Relaxed structures: HfSiO4

In HfSiO4, a fraction x of the Hf atoms was replaced by Sn. Every composition used one cell of 12 atoms with 2 of these sites, and the atoms and the lattice relaxed.

HfSnSi2O8 (Fmm2), unstable to distortion according to a learned potential, relaxed in PBEsol (VASP):
{"group": "Fmm2", "cell": {"a": 5.561, "b": 13.412, "c": 14.944}, "sites": [["Hf", "4a", 0, 0, 0.1659], ["O", "8b", 0.25, 0.25, 0.0002], ["O", "8c", 0, 0.1159, 0.0885], ["O", "8c", 0, 0.1208, 0.908], ["O", "8d", 0.2482, 0, 0.7508], ["Si", "8c", 0, 0.1858, 0], ["Sn", "4a", 0, 0, 0.839]]}

SnSiO4 (Fmmm), unstable to distortion according to a learned potential, relaxed in PBEsol (VASP):
{"group": "Fmmm", "cell": {"a": 5.549, "b": 13.284, "c": 14.937}, "sites": [["O", "8d", 0.25, 0, 0.25], ["O", "8e", 0.25, 0.25, 0], ["O", "16m", 0, 0.1189, 0.0911], ["Si", "8h", 0, 0.1851, 0], ["Sn", "8i", 0, 0, 0.164]]}
